Relaxed structures: La3Ga5SnO14

In La3Ga5SnO14, a fraction x of the Ga atoms was replaced by Al. Every composition used one cell of 23 atoms with 5 of these sites, and the atoms and the lattice relaxed.

La3AlGa4SnO14 (P3), relaxed in PBEsol (VASP):
{"group": "P3", "cell": {"a": 8.222, "c": 5.149}, "sites": [["Al", "1b", "1/3", "2/3", 0.463], ["Ga", "1c", "2/3", "1/3", 0.529], ["Ga", "3d", 0.0025, 0.7568, 0.4993], ["La", "3d", 0.001, 0.4303, 0.9982], ["O", "1b", "1/3", "2/3", 0.8026], ["O", "1c", "2/3", "1/3", 0.1776], ["O", "3d", 0.0811, 0.2288, 0.7597], ["O", "3d", 0.1506, 0.6855, 0.3089], ["O", "3d", 0.2284, 0.081, 0.2439], ["O", "3d", 0.4577, 0.3114, 0.6991], ["Sn", "1a", 0, 0, 0.0008]]}

La3AlGa4SnO14 (P3), relaxed in r2SCAN (VASP):
{"group": "P3", "cell": {"a": 8.267, "c": 5.158}, "sites": [["Al", "1b", "1/3", "2/3", 0.4621], ["Ga", "1c", "2/3", "1/3", 0.5297], ["Ga", "3d", 0.0033, 0.756, 0.4998], ["La", "3d", 0.0014, 0.4298, 0.9994], ["O", "1b", "1/3", "2/3", 0.7993], ["O", "1c", "2/3", "1/3", 0.1786], ["O", "3d", 0.0824, 0.2277, 0.7611], ["O", "3d", 0.1534, 0.6881, 0.311], ["O", "3d", 0.2278, 0.0841, 0.2426], ["O", "3d", 0.4585, 0.313, 0.6959], ["Sn", "1a", 0, 0, 0.0011]]}

La3Al3Ga2SnO14 (P321), relaxed in PBEsol (VASP):
{"group": "P321", "cell": {"a": 8.16, "c": 5.1}, "sites": [["Al", "3f", 0, 0.7552, 0.5], ["Ga", "2d", "1/3", "2/3", 0.4722], ["La", "3e", 0, 0.4272, 0], ["O", "2d", "1/3", "2/3", 0.8278], ["O", "6g", 0.0849, 0.2284, 0.7508], ["O", "6g", 0.144, 0.6909, 0.3091], ["Sn", "1a", 0, 0, 0]]}

La3Al3Ga2SnO14 (P321), relaxed in r2SCAN (VASP):
{"group": "P321", "cell": {"a": 8.214, "c": 5.092}, "sites": [["Al", "3f", 0, 0.7527, 0.5], ["Ga", "2d", "1/3", "2/3", 0.4719], ["La", "3e", 0, 0.4254, 0], ["O", "2d", "1/3", "2/3", 0.828], ["O", "6g", 0.0891, 0.228, 0.752], ["O", "6g", 0.145, 0.6916, 0.312], ["Sn", "1a", 0, 0, 0]]}

La3Al4GaSnO14 (C2), relaxed in HSE06 (VASP):
{"group": "C2", "cell": {"a": 14.208, "b": 8.189, "c": 5.073, "beta": 90.43}, "sites": [["Al", "4c", 0.1265, 0.8744, 0.4977], ["Al", "4c", 0.1676, 0.502, 0.5345], ["Ga", "2b", 0, 0.2453, 0.5], ["La", "2a", 0, 0.5715, 0], ["La", "4c", 0.2133, 0.2138, 0.9947], ["O", "4c", 0.0471, 0.8139, 0.2445], ["O", "4c", 0.0716, 0.159, 0.2341], ["O", "4c", 0.0774, 0.3898, 0.6872], ["O", "4c", 0.1121, 0.0232, 0.748], ["O", "4c", 0.1577, 0.6963, 0.6791], ["O", "4c", 0.1675, 0.5002, 0.1925], ["O", "4c", 0.2302, 0.921, 0.3181], ["Sn", "2a", 0, 0.9961, 0]]}

La3Al4GaSnO14 (C2), relaxed in PBEsol (VASP):
{"group": "C2", "cell": {"a": 14.136, "b": 8.149, "c": 5.086, "beta": 90.43}, "sites": [["Al", "4c", 0.1251, 0.8758, 0.4982], ["Al", "4c", 0.1675, 0.5018, 0.5341], ["Ga", "2b", 0, 0.2432, 0.5], ["La", "2a", 0, 0.5696, 0], ["La", "4c", 0.2146, 0.215, 0.9948], ["O", "4c", 0.0449, 0.8114, 0.2466], ["O", "4c", 0.074, 0.1574, 0.237], ["O", "4c", 0.0772, 0.3883, 0.6905], ["O", "4c", 0.1129, 0.0273, 0.748], ["O", "4c", 0.1569, 0.697, 0.6824], ["O", "4c", 0.1674, 0.5003, 0.1906], ["O", "4c", 0.2295, 0.9211, 0.3155], ["Sn", "2a", 0, 0.9965, 0]]}

La3Al4GaSnO14 (C2), relaxed in r2SCAN (VASP):
{"group": "C2", "cell": {"a": 14.231, "b": 8.182, "c": 5.083, "beta": 90.54}, "sites": [["Al", "4c", 0.1267, 0.8745, 0.4968], ["Al", "4c", 0.1676, 0.5019, 0.5338], ["Ga", "2b", 0, 0.2434, 0.5], ["La", "2a", 0, 0.5693, 0], ["La", "4c", 0.2138, 0.2141, 0.9941], ["O", "4c", 0.0477, 0.813, 0.2438], ["O", "4c", 0.0722, 0.1603, 0.2319], ["O", "4c", 0.078, 0.3888, 0.6861], ["O", "4c", 0.1112, 0.0241, 0.7446], ["O", "4c", 0.157, 0.6963, 0.6781], ["O", "4c", 0.1679, 0.4999, 0.192], ["O", "4c", 0.2299, 0.9228, 0.3184], ["Sn", "2a", 0, 0.9959, 0]]}

La3Al5SnO14 (P321), relaxed in PBEsol (VASP):
{"group": "P321", "cell": {"a": 8.129, "c": 5.065}, "sites": [["Al", "2d", "1/3", "2/3", 0.4669], ["Al", "3f", 0, 0.7516, 0.5], ["La", "3e", 0, 0.429, 0], ["O", "2d", "1/3", "2/3", 0.8119], ["O", "6g", 0.088, 0.2305, 0.7527], ["O", "6g", 0.15, 0.6901, 0.3169], ["Sn", "1a", 0, 0, 0]]}

La3Al5SnO14 (P321), relaxed in r2SCAN (VASP):
{"group": "P321", "cell": {"a": 8.177, "c": 5.054}, "sites": [["Al", "2d", "1/3", "2/3", 0.4672], ["Al", "3f", 0, 0.7486, 0.5], ["La", "3e", 0, 0.4274, 0], ["O", "2d", "1/3", "2/3", 0.811], ["O", "6g", 0.0927, 0.2304, 0.7542], ["O", "6g", 0.1514, 0.6905, 0.3209], ["Sn", "1a", 0, 0, 0]]}
